Relaxed structures: CuAl7

The amount of Ag in CuAl7 was varied, by putting it in place of one Cu atom in cells of 64 and 32 atoms. In each cell the atoms and the lattice relaxed.

CuAl7 (Fm-3m), relaxed in LDA (Quantum ESPRESSO):
{"group": "Fm-3m", "cell": {"a": 7.83}, "sites": [["Al", "4b", 0, 0, 0.5], ["Al", "24d", 0, 0.25, 0.25], ["Cu", "4a", 0, 0, 0]]}

CuAl7 (Fm-3m), relaxed in r2SCAN+SOC (our DFT code):
{"group": "Fm-3m", "cell": {"a": 7.877}, "sites": [["Al", "4b", 0, 0, 0.5], ["Al", "24d", 0, 0.25, 0.25], ["Cu", "4a", 0, 0, 0]]}

Ag substituting for Cu in CuAl7 (Fm-3m), 12.5% Ag, relaxed in r2SCAN (our DFT code):
{"group": "Fm-3m", "cell": {"a": 15.788}, "sites": [["Ag", "4a", 0, 0, 0], ["Al", "8c", 0.25, 0.25, 0.25], ["Al", "24e", 0, 0, 0.2501], ["Al", "48h", 0, 0.1274, 0.1274], ["Al", "48i", 0, 0.1248, 0.3752], ["Al", "96k", 0.1252, 0.1252, 0.2504], ["Cu", "4b", 0, 0, 0.5], ["Cu", "24d", 0, 0.25, 0.25]]}

Ag substituting for Cu in CuAl7 (Fm-3m), 12.5% Ag, relaxed in PBEsol (our DFT code):
{"group": "Fm-3m", "cell": {"a": 15.828}, "sites": [["Ag", "4a", 0, 0, 0], ["Al", "8c", 0.25, 0.25, 0.25], ["Al", "24e", 0, 0, 0.2501], ["Al", "48h", 0, 0.1273, 0.1273], ["Al", "48i", 0, 0.1247, 0.3753], ["Al", "96k", 0.1252, 0.1252, 0.2504], ["Cu", "4b", 0, 0, 0.5], ["Cu", "24d", 0, 0.25, 0.25]]}

Ag substituting for Cu in CuAl7 (Fm-3m), 12.5% Ag, relaxed in r2SCAN+SOC (our DFT code):
{"group": "Fm-3m", "cell": {"a": 15.788}, "sites": [["Ag", "4a", 0, 0, 0], ["Al", "8c", 0.25, 0.25, 0.25], ["Al", "24e", 0, 0, 0.2501], ["Al", "48h", 0, 0.1274, 0.1274], ["Al", "48i", 0, 0.1248, 0.3752], ["Al", "96k", 0.1252, 0.1252, 0.2504], ["Cu", "4b", 0, 0, 0.5], ["Cu", "24d", 0, 0.25, 0.25]]}

Ag substituting for Cu in CuAl7 (Fm-3m), 25% Ag, relaxed in r2SCAN (our DFT code):
{"group": "Pm-3m", "cell": {"a": 7.911}, "sites": [["Ag", "1a", 0, 0, 0], ["Al", "1b", 0.5, 0.5, 0.5], ["Al", "3d", 0, 0, 0.5], ["Al", "12i", 0, 0.2548, 0.2548], ["Al", "12j", 0.2513, 0.2513, 0.5], ["Cu", "3c", 0, 0.5, 0.5]]}

Ag substituting for Cu in CuAl7 (Fm-3m), 25% Ag, relaxed in PBEsol (our DFT code):
{"group": "Pm-3m", "cell": {"a": 7.931}, "sites": [["Ag", "1a", 0, 0, 0], ["Al", "1b", 0.5, 0.5, 0.5], ["Al", "3d", 0, 0, 0.5], ["Al", "12i", 0, 0.2546, 0.2546], ["Al", "12j", 0.2512, 0.2512, 0.5], ["Cu", "3c", 0, 0.5, 0.5]]}

Ag substituting for Cu in CuAl7 (Fm-3m), 25% Ag, relaxed in LDA (Quantum ESPRESSO):
{"group": "Pm-3m", "cell": {"a": 7.861}, "sites": [["Ag", "1a", 0, 0, 0], ["Al", "1b", 0.5, 0.5, 0.5], ["Al", "3d", 0, 0, 0.5], ["Al", "12i", 0, 0.2546, 0.2546], ["Al", "12j", 0.251, 0.251, 0.5], ["Cu", "3c", 0, 0.5, 0.5]]}

Ag substituting for Cu in CuAl7 (Fm-3m), 25% Ag, relaxed in r2SCAN+SOC (our DFT code):
{"group": "Pm-3m", "cell": {"a": 7.911}, "sites": [["Ag", "1a", 0, 0, 0], ["Al", "1b", 0.5, 0.5, 0.5], ["Al", "3d", 0, 0, 0.5], ["Al", "12i", 0, 0.2548, 0.2548], ["Al", "12j", 0.2513, 0.2513, 0.5], ["Cu", "3c", 0, 0.5, 0.5]]}
